Relaxed structures: TaWMo4P6

One point defect at a time was put into TaWMo4P6: P vacancy (site 2 of 4); P vacancy (site 3 of 4); H interstitial. The perfect cell has 24 atoms. Its lattice was held, and the atoms relaxed.

A neutral P vacancy (site 2 of 4) in TaWMo4P6 (Pmm2), 24-atom cell, relaxed in PBEsol (VASP):
{"group": "Amm2", "cell": {"a": 9.613, "b": 6.433, "c": 11.16}, "sites": [["Mo", "4c", 0.3347, 0, 0.501], ["Mo", "4c", 0.3357, 0, 0.0007], ["Mo", "8f", 0.3337, 0.2492, 0.7492], ["P", "2b", 0.5, 0, 0.8325], ["P", "4c", 0.1721, 0, 0.8331], ["P", "4c", 0.1799, 0, 0.3345], ["P", "4e", 0.5, 0.2488, 0.5837], ["P", "8f", 0.17, 0.2467, 0.5827], ["Ta", "4d", 0, 0.2462, 0.2511], ["W", "2a", 0, 0, 0.0004], ["W", "2a", 0, 0, 0.4977]]}

A neutral P vacancy (site 3 of 4) in TaWMo4P6 (Pmm2), 24-atom cell, relaxed in PBEsol (VASP):
23
Lattice="-6.4333 0 0 3.2167 0 5.58 0 9.6134 0" pbc="T T T"
Mo -6.418 3.228 0.024
Mo -3.232 3.228 0.024
Mo -6.403 6.385 0.021
Mo -3.247 6.385 0.021
P -1.608 1.625 0.899
P -4.825 4.725 0.945
P -1.608 4.793 0.903
P -4.825 8.05 0.894
P -1.608 7.988 0.886
Mo -4.825 6.402 2.749
Ta -4.825 0.026 2.75
Mo -1.608 3.222 2.786
Mo 1.608 3.244 2.814
Mo -1.608 6.384 2.781
Ta -1.608 9.612 2.778
P -3.233 4.801 3.745
P 0.017 4.801 3.745
P -3.238 7.977 3.735
P 0.021 7.977 3.735
P -3.214 1.657 3.754
P -0.002 1.657 3.754
W 0.006 9.591 5.571
W 3.211 9.591 5.571

A neutral H interstitial in TaWMo4P6 (Pmm2), 24-atom cell, relaxed in PBEsol (VASP):
{"group": "Amm2", "cell": {"a": 9.613, "b": 6.433, "c": 11.16}, "sites": [["H", "2a", 0, 0, 0.6636], ["Mo", "4c", 0.3354, 0, 0.501], ["Mo", "4c", 0.3365, 0, 0.0003], ["Mo", "8f", 0.3355, 0.2496, 0.7496], ["P", "2b", 0.5, 0, 0.3337], ["P", "2b", 0.5, 0, 0.8328], ["P", "4c", 0.1717, 0, 0.8362], ["P", "4c", 0.1724, 0, 0.3348], ["P", "4e", 0.5, 0.2492, 0.5839], ["P", "8f", 0.1706, 0.2463, 0.0813], ["Ta", "4d", 0, 0.2465, 0.2512], ["W", "2a", 0, 0, 0.4986], ["W", "2a", 0, 0, 0.9999]]}
